Relaxed structures: Nb5CN4

One point defect at a time was put into Nb5CN4: N vacancy; Nb vacancy (next to 1 C and 5 N); O interstitial. The perfect cell has 30 atoms. Its lattice was held, and the atoms relaxed.

A neutral N vacancy in Nb5CN4 (I4/m), 30-atom cell, relaxed in PBEsol:
29
Lattice="0 6.9767 0 6.9767 0 0 -3.4883 -3.4883 -6.5527" pbc="T T T"
Nb 0.03 0.012 -6.543
Nb -2.784 1.5 -6.542
N -0.701 2.112 -6.541
Nb 1.424 2.711 -6.515
Nb -1.424 -2.775 -6.443
Nb 0.62 -2.107 -4.368
N 2.75 -1.356 -4.368
Nb -2.024 -0.776 -4.368
C -0.032 0.032 -4.368
Nb 1.995 0.737 -4.368
N 4.162 1.354 -4.368
Nb -0.76 2.159 -4.368
N 1.404 2.832 -4.368
Nb 3.528 3.534 -4.368
Nb 5.553 4.202 -2.294
N 4.883 -0.673 -2.17
Nb 0.03 0.012 -2.194
Nb 4.192 1.5 -2.195
N -0.701 2.112 -2.196
Nb 1.424 2.711 -2.222
C 3.471 3.495 -2.184
N 0.695 4.845 -2.179
Nb 2.802 5.509 -2.157
N 2.147 0.664 -2.136
C 6.959 0.006 -0.001
N 4.183 1.357 -0.005
Nb 6.29 2.021 -0.027
N 1.394 2.815 -0.014
N 5.635 4.153 -0.048

A neutral Nb vacancy (next to 1 C and 5 N) in Nb5CN4 (I4/m), 30-atom cell, relaxed in PBEsol:
29
Lattice="0 6.9767 0 6.9767 0 0 -3.4883 -3.4883 -6.5527" pbc="T T T"
Nb -0.029 0.072 -6.509
Nb -2.688 1.501 -6.522
N -0.677 2.138 -6.465
Nb 1.369 2.72 -6.462
Nb -1.431 -2.826 -6.446
Nb 0.722 -2.095 -4.368
N 2.814 -1.369 -4.368
Nb -1.982 -0.65 -4.368
C -0.039 0.046 -4.368
Nb 1.959 0.651 -4.368
N 4.105 1.401 -4.368
N 1.466 2.794 -4.368
Nb 3.562 3.509 -4.368
N -1.35 4.175 -4.368
N -0.677 2.138 -2.272
Nb 1.369 2.72 -2.275
Nb 5.546 4.151 -2.291
N 4.862 -0.687 -2.169
Nb -0.029 0.072 -2.228
N 2.128 0.67 -2.168
Nb 4.288 1.501 -2.215
C 3.466 3.477 -2.169
N 0.67 4.872 -2.172
Nb 2.782 5.503 -2.127
Nb 6.271 2.015 -0.057
N 4.159 1.384 -0.012
N 1.374 2.801 -0.015
N 5.616 4.159 -0.016
C 6.954 6.965 -0.015

A neutral O interstitial in Nb5CN4 (I4/m), 30-atom cell, relaxed in PBEsol:
31
Lattice="0 6.9767 0 6.9767 0 0 -3.4883 -3.4883 -6.5527" pbc="T T T"
Nb -1.095 -2.656 -6.517
N -1.98 -0.715 -6.547
N 1.951 0.888 -6.504
N -0.937 2.113 -6.537
O -3.103 -2.745 -6.203
C -0.006 0.081 -4.468
Nb 0.665 -1.971 -4.427
N 2.775 -1.331 -4.36
Nb -2.065 -0.596 -4.405
N 4.16 1.442 -4.399
Nb -0.71 2.113 -4.382
N 1.335 2.865 -4.362
Nb 2.021 0.762 -4.295
Nb 3.412 3.463 -4.288
N -1.413 4.238 -4.337
Nb -0.127 -0.076 -2.328
N 0.686 4.888 -2.267
N 4.808 -0.694 -2.225
Nb 4.106 1.436 -2.183
N -0.725 2.068 -2.153
C 3.467 3.546 -2.211
Nb 5.549 4.186 -2.158
N 1.946 0.706 -2.083
Nb 1.41 2.816 -2.141
Nb 2.765 5.637 -2.149
C 6.7 6.649 -0.16
Nb 3.475 3.577 -0.072
Nb 0.603 4.78 -0.071
N 4.406 1.538 -0.042
Nb 6.307 2.468 0
Nb 4.663 6.346 -0.016
